Relaxed structures: Pb2CdS3

One point defect at a time was put into Pb2CdS3: S vacancy (site 2 of 2); Cd vacancy; Pb vacancy. The perfect cell has 30 atoms. Its lattice was held, and the atoms relaxed.

A neutral S vacancy (site 2 of 2) in Pb2CdS3 (Immm), 30-atom cell, relaxed in r2SCAN (VASP):
{"group": "C2/m", "cell": {"a": 13.529, "b": 12.306, "c": 10.033, "beta": 118.17}, "sites": [["Cd", "2d", 0, 0.5, 0.5], ["Cd", "4i", 0.0955, 0, 0.8941], ["Cd", "4i", 0.2164, 0.5, 0.3172], ["Pb", "4h", 0, 0.1701, 0.5], ["Pb", "8j", 0.0924, 0.3458, 0.9092], ["Pb", "8j", 0.2019, 0.1675, 0.2964], ["S", "4g", 0, 0.1473, 0], ["S", "4i", 0.0975, 0, 0.3963], ["S", "4i", 0.1889, 0.5, 0.7949], ["S", "8j", 0.1035, 0.351, 0.3983], ["S", "8j", 0.1988, 0.1493, 0.8022]]}

A neutral S vacancy (site 2 of 2) in Pb2CdS3 (Immm), 30-atom cell, relaxed in PBEsol (VASP):
{"group": "C2/m", "cell": {"a": 13.404, "b": 12.13, "c": 9.936, "beta": 118.29}, "sites": [["Cd", "2d", 0, 0.5, 0.5], ["Cd", "4i", 0.0968, 0, 0.8978], ["Cd", "4i", 0.2116, 0.5, 0.3046], ["Pb", "4h", 0, 0.173, 0.5], ["Pb", "8j", 0.0951, 0.3423, 0.9092], ["Pb", "8j", 0.2011, 0.1664, 0.3], ["S", "4g", 0, 0.1469, 0], ["S", "4i", 0.1029, 0, 0.4063], ["S", "4i", 0.1896, 0.5, 0.7925], ["S", "8j", 0.1029, 0.351, 0.3965], ["S", "8j", 0.193, 0.1557, 0.8071]]}

A neutral Cd vacancy in Pb2CdS3 (Immm), 30-atom cell, relaxed in r2SCAN (VASP):
{"group": "C2/m", "cell": {"a": 13.529, "b": 12.306, "c": 10.033, "beta": 118.17}, "sites": [["Cd", "4i", 0.1038, 0.5, 0.4074], ["Cd", "4i", 0.204, 0, 0.8068], ["Pb", "4g", 0, 0.3308, 0], ["Pb", "8j", 0.0972, 0.1639, 0.3948], ["Pb", "8j", 0.2026, 0.333, 0.8024], ["S", "2c", 0, 0, 0.5], ["S", "4h", 0, 0.3501, 0.5], ["S", "4i", 0.1005, 0.5, 0.9026], ["S", "4i", 0.2078, 0, 0.3249], ["S", "8j", 0.1071, 0.1606, 0.8902], ["S", "8j", 0.1991, 0.3476, 0.2984]]}

A neutral Cd vacancy in Pb2CdS3 (Immm), 30-atom cell, relaxed in PBEsol (VASP):
{"group": "C2/m", "cell": {"a": 13.404, "b": 12.13, "c": 9.936, "beta": 118.29}, "sites": [["Cd", "4i", 0.0998, 0.5, 0.4016], ["Cd", "4i", 0.2012, 0, 0.8033], ["Pb", "4g", 0, 0.3289, 0], ["Pb", "8j", 0.0979, 0.1651, 0.3951], ["Pb", "8j", 0.2022, 0.333, 0.8022], ["S", "2c", 0, 0, 0.5], ["S", "4h", 0, 0.3477, 0.5], ["S", "4i", 0.0958, 0.5, 0.8969], ["S", "4i", 0.2134, 0, 0.3296], ["S", "8j", 0.1064, 0.1587, 0.8922], ["S", "8j", 0.2003, 0.3473, 0.2977]]}

A neutral Pb vacancy in Pb2CdS3 (Immm), 30-atom cell, relaxed in r2SCAN (VASP):
29
Lattice="-6.0883 -2.9481 -6.153 -6.0883 -2.9481 6.153 -8.1178 5.8963 0" pbc="T T T"
S -10.194 -0.069 -4.204
Pb -14.211 2.916 -4.117
Pb -16.203 -0.07 -2.077
Pb -12.178 -0.077 -2.037
Pb -8.118 0 -1.965
Pb -4.057 0.077 -2.037
S -8.047 -2.958 -1.894
S -8.188 2.958 -1.894
S -12.006 -2.959 -1.798
S -12.177 2.948 -1.792
S -18.265 0 -0.055
Cd -10.103 -2.965 0.034
Cd -14.206 -2.948 -0.022
Cd -6.092 -2.683 0.005
S -14.259 -0.277 0.003
S -10.23 -0.022 -0.048
S -6.005 0.022 -0.048
S -1.977 0.277 0.003
Cd -10.144 2.683 0.005
Cd -6.132 2.965 0.034
S -8.054 -3.076 1.737
S -8.182 3.076 1.737
S -12.177 2.948 1.835
S -12.129 -2.879 1.949
Pb -16.231 0.032 2.036
Pb -12.123 -0.03 2.062
Pb -4.113 0.03 2.062
Pb -6.121 -2.878 4.076
S -10.317 0.011 4.355

A neutral Pb vacancy in Pb2CdS3 (Immm), 30-atom cell, relaxed in PBEsol (VASP):
29
Lattice="-6.0346 -2.9152 -6.065 -6.0346 -2.9152 6.065 -8.0461 5.8304 0" pbc="T T T"
S -10.089 -0.055 -4.149
Pb -14.079 2.891 -4.05
Pb -16.058 -0.061 -2.059
Pb -12.076 -0.071 -2.019
Pb -8.046 0 -1.95
Pb -4.017 0.071 -2.019
S -7.982 -2.928 -1.856
S -8.11 2.928 -1.856
S -11.909 -2.926 -1.77
S -12.069 2.915 -1.774
Cd -14.081 -2.915 -0.03
Cd -10.021 -2.934 0.033
Cd -6.042 -2.647 0.008
S -14.127 -0.259 -0.001
S -18.104 0 -0.049
S -10.137 -0.03 -0.038
S -5.955 0.03 -0.038
S -1.965 0.259 -0.001
Cd -10.05 2.647 0.008
Cd -6.071 2.934 0.033
S -7.991 -3.024 1.725
S -8.101 3.024 1.725
S -12.069 2.915 1.8
S -12.038 -2.86 1.916
Pb -16.094 0.024 2.015
Pb -12.031 -0.025 2.035
Pb -4.061 0.025 2.035
Pb -6.069 -2.854 4.006
S -10.218 0.011 4.295
